Relaxed structures: MgNiZn

In MgNiZn, every Ni atom was replaced by Cu, Pd or Pt. Each began in the structure of MgNiZn, and the atoms and the lattice relaxed within its symmetry.

MgCuZn (Imma), relaxed in PBEsol (VASP):
{"group": "Imma", "cell": {"a": 4.991, "b": 5.037, "c": 7.026}, "sites": [["Cu", "4a", 0, 0, 0], ["Mg", "4e", 0, 0.25, 0.6279], ["Zn", "4c", 0.25, 0.25, 0.25]]}

MgPdZn (Imma), held on the lattice of MgNiZn, relaxed in PBEsol (VASP):
{"group": "Imma", "cell": {"a": 4.914, "b": 5.068, "c": 6.773}, "sites": [["Mg", "4e", 0, 0.25, 0.6306], ["Pd", "4a", 0, 0, 0], ["Zn", "4c", 0.25, 0.25, 0.25]]}
